Tetragonal V2NiCu from first principles

The starting structure is a calculated one from the Alexandria database (agm001129722).

How was it computed?
r2SCAN: meta-GGA DFT, gave the structure
HSE06: hybrid DFT, relaxed for itself

Computing times, on virtual CPUs of a shared AMD EPYC server
Method | k-points | One run
r2SCAN | 16×16×5 | 35 s on 1 CPU
r2SCAN+SOC | 16×16×5 | 73 s on 1 CPU
HSE06 | 13×13×4 | 54 s on 4 CPUs
One run is the wall time to compute the 4-atom cell from scratch, at fixed geometry with those k-points, plus any analysis of its bands, orbitals and charges, which differs between methods.

The properties listed below are for a state with no moment on Ni. The plasma energy is the unscreened one, from the bands' slopes on the Fermi surface, which was sampled on a fine grid of its own, and not on the k-mesh. It is not the plasmon's energy, which is shifted by transitions between bands. Among metals that have been measured, Drude fits to optical data mostly come within 10% of such values for simple and noble metals. They are up to about 40% lower for transition metals and their compounds, and lower still for strongly correlated ones. The mean over directions is a root mean square. The resistivity is only the part that phonons cause in a perfect, ordered crystal, by the Boltzmann equation with harmonic phonons and no thermal expansion. In tests, half of 74 compounds measured 1.1 to 2 times r2SCAN's value, or 1.2 to 2.1 times PBEsol's, in part from their defects. A quarter measured more, carbides often several times as much, and a few about a third less than was computed. The mean over directions is the inverse of the mean conductivity, and is near a polycrystal's value. HSE06 tends to make a metal's bands too wide and its moments too large, so a GGA is often nearer to measurement.

What does the calculation predict?
Property | Method and value
Formation energy (eV/atom) | r2SCAN gives −0.032, HSE06 gives 0.037
Volume per atom (Å³) | r2SCAN gives 11.94, HSE06 gives 11.93
Resistivity from phonons at 300 K (mean over directions), in μΩ cm | r2SCAN gives 18.8
Drude plasma energy (mean over directions), in eV | r2SCAN gives 5.56

It has no band gap in r2SCAN, and the states at the Fermi level are mainly V d. It has none in HSE06 either.

What is known of its stability?
At 0 K, r2SCAN finds no imaginary vibration in a supercell of 200 atoms.

Where are the atoms?
{"space_group": "P4/mmm (No. 123)", "abc_angstrom": [2.504, 2.504, 7.614], "angles": [90, 90, 90], "sites": [["V", "2g", 0, 0, 0.2413], ["Ni", "1c", 0.5, 0.5, 0], ["Cu", "1d", 0.5, 0.5, 0.5]]}